Tetragonal In5P2Bi3 from first principles

In5P2Bi3 was built from Al5P2Sb3 (I-4m2; itself made from AlSb by substitution) by replacing Al by In, then replacing Sb by Bi.

We optimised the atoms and lattice with plane-wave r2SCAN in our DFT code, keeping the symmetry. For comparison we relaxed it with PBEsol (our DFT code), the machine-learned potential MACE-MPA-0 and the hybrid HISS (our DFT code).

Computing times, on virtual CPUs of a shared Intel Xeon server
Method | k-points | One run
r2SCAN (our DFT code) | 7×7×7 | 2.6 min on 2 CPUs
PBEsol (our DFT code) | 7×7×7 | 3 min on 1 CPU
r2SCAN+D3(BJ)-ATM (our DFT code) | 7×7×7 | 2.5 min on 1 CPU
MGGAC (VASP) | 7×7×7 | not given
HISS (our DFT code) | 7×7×7 | 2.4 min on 16 CPUs
HSE06 (our DFT code) | 7×7×7 | 3.5 min on 16 CPUs
MACE-MPA-0 | n/a | under 1 s on 1 CPU
One run is the wall time to compute the 10-atom cell from scratch, at fixed geometry with those k-points, plus any analysis of its bands, orbitals and charges, which differs between methods.

The formation energy's elemental references include orthorhombic P. HISS tends to make a metal's bands too wide and its moments too large, so a GGA is often nearer to measurement. HISS is a doubly range-separated hybrid on PBE, with exact exchange only at middle range. The density of states is a broadened average over interpolated bands, and can be 20% or more from the value at the Fermi level itself.

Formation energy (eV/atom): r2SCAN gives −0.121, PBEsol gives 0.022, MACE-MPA-0 gives −0.028
Volume per atom (Å³): r2SCAN gives 32.94, PBEsol gives 32.43, MACE-MPA-0 gives 34.13, HISS gives 32.05
Bulk modulus (GPa): MACE-MPA-0 gives 41
Density of states at E_F (states/eV per atom): r2SCAN gives 0.04, PBEsol gives 0.07, HISS gives 0.03
Highest phonon at Γ (cm⁻¹): r2SCAN gives 277, PBEsol gives 270, MACE-MPA-0 gives 253

It has no band gap in r2SCAN. It has none in HISS or HSE06 either.

At 0 K, r2SCAN finds no imaginary vibration at the zone centre.

Tetragonal, I-4m2 (No. 119), with a = 4.520 Å, c = 32.240 Å
In 4e (0, 0, 0.3898), 2a (0, 0, 0), 4e (0, 0, 0.1952)
P 4f (1/2, 0, 0.1526)
Bi 4f (0, 1/2, 0.0550), 2c (0, 1/2, 1/4)